Crystal record: LiZnPO4 (Pnma)

This crystal was modelled from LiCdPO4 (Pnma) by replacing Cd by Zn.

VASP relaxed the cell in PBEsol, with PBE PAW potentials (Li_sv, O, P, Zn), a 520 eV cutoff, Gaussian smearing of 0.02 eV. A copy was also relaxed with the machine-learned potential SevenNet-0.

Computing times, on virtual CPUs of a shared server
Method | k-points | One run
PBEsol (VASP) | 2×3×4 | 4.2 min on 2 CPUs
SevenNet-0 | n/a | under 1 s on 1 CPU
One run is the wall time to compute the 28-atom cell from scratch, at fixed geometry with those k-points, plus any analysis of its bands, orbitals and charges, which differs between methods.

The formation energy's elemental references include orthorhombic P.

Property | PBEsol | SevenNet-0
Band gap (eV) | 4.13 | n/a
Formation energy (eV/atom) | −2.194 | n/a
Volume per atom (Å³) | 10.08 | 10.53
Bulk modulus (GPa) | n/a | 94
Harmonic-mean electron mass (m_e) | 0.453 | n/a

In PBEsol the gap is nearly direct; the valence edge is mainly O p; the conduction edge is mainly Zn s and O s.

At 0 K, SevenNet-0 finds no imaginary vibration in a supercell of 56 atoms.

data_LiZnPO4
_symmetry_space_group_name_H-M 'Pnma'
_symmetry_Int_Tables_number 62
_cell_length_a 10.138
_cell_length_b 5.92
_cell_length_c 4.702
_cell_angle_alpha 90
_cell_angle_beta 90
_cell_angle_gamma 90
loop_
_atom_site_label
_atom_site_fract_x
_atom_site_fract_y
_atom_site_fract_z
Li1 0 0 0.5
O1 0.1662 0.5428 0.22
O2 0.402 0.25 0.2554
O3 0.0473 0.25 0.7949
P1 0.0947 0.75 0.0813
Zn1 0.2191 0.25 0.0231

Li has 6 O at 2.08 to 2.15 Å; Zn has 6 O at 2.04 to 2.21 Å; P has 4 O at 1.53 to 1.57 Å.